Computed properties of Cs2PbSnBr3Cl3 (Cmmm)

This crystal was modelled from Cs2PbSnBr6 (P4/mmm; itself made from CsPbBr3 by substitution) by replacing 50% of the Br by Cl in an ordered pattern.

How was it computed?
PBEsol: plane-wave DFT (GPAW), gave the structure
HSE06: hybrid DFT (VASP), at the PBEsol geometry
LDA+SOC: plane-wave DFT (VASP), at the PBEsol geometry

Computing times, on virtual CPUs of a shared server
Method | k-points | One run
PBEsol (GPAW) | 3×3×4 | 4.4 min on 2 CPUs
LDA+SOC (VASP) | 3×3×4 | not given
HSE06 (VASP) | 2×2×3 | not given
One run is the wall time to compute the 10-atom cell from scratch, at fixed geometry with those k-points, plus any analysis of its bands, orbitals and charges, which differs between methods.

A machine-learned potential finds that this structure, once disturbed, distorts and gains at least 12 meV per atom. The formation energy's elemental references include the Br2 molecule.

What does the calculation predict?
Property | Method and value
Band gap (eV) | PBEsol gives 0.69, HSE06 gives 1.34, LDA+SOC gives 0.10
Formation energy (eV/atom) | PBEsol gives −1.453
Volume per atom (Å³) | PBEsol gives 36.90
Harmonic-mean electron mass (m_e) | PBEsol gives 0.136

In PBEsol the gap is direct; the valence edge is mainly Br p and Sn s; the conduction edge is mainly Sn p and Pb p. Local-orbital PBE in the program CP2K disagrees on the volume per atom, giving 39.96 Å³. mBJ in the program VASP has no result, as it failed a test of convergence.

What is known of its stability?
At 0 K, the machine-learned potential PET-OMAD-S finds it unstable, with imaginary vibration at the zone centre (down to 37i cm⁻¹).

Where are the atoms?
data_Cs2PbSnBr3Cl3
_symmetry_space_group_name_H-M 'Cmmm'
_symmetry_Int_Tables_number 65
_cell_length_a 11.085
_cell_length_b 11.661
_cell_length_c 5.709
_cell_angle_alpha 90
_cell_angle_beta 90
_cell_angle_gamma 90
loop_
_atom_site_label
_atom_site_fract_x
_atom_site_fract_y
_atom_site_fract_z
Cl1 0.2529 0 0.5
Br1 0 0.2523 0.5
Br2 0 0.5 0
Cl2 0 0 0
Sn1 0 0.5 0.5
Cs1 0.25 0.25 0
Pb1 0 0 0.5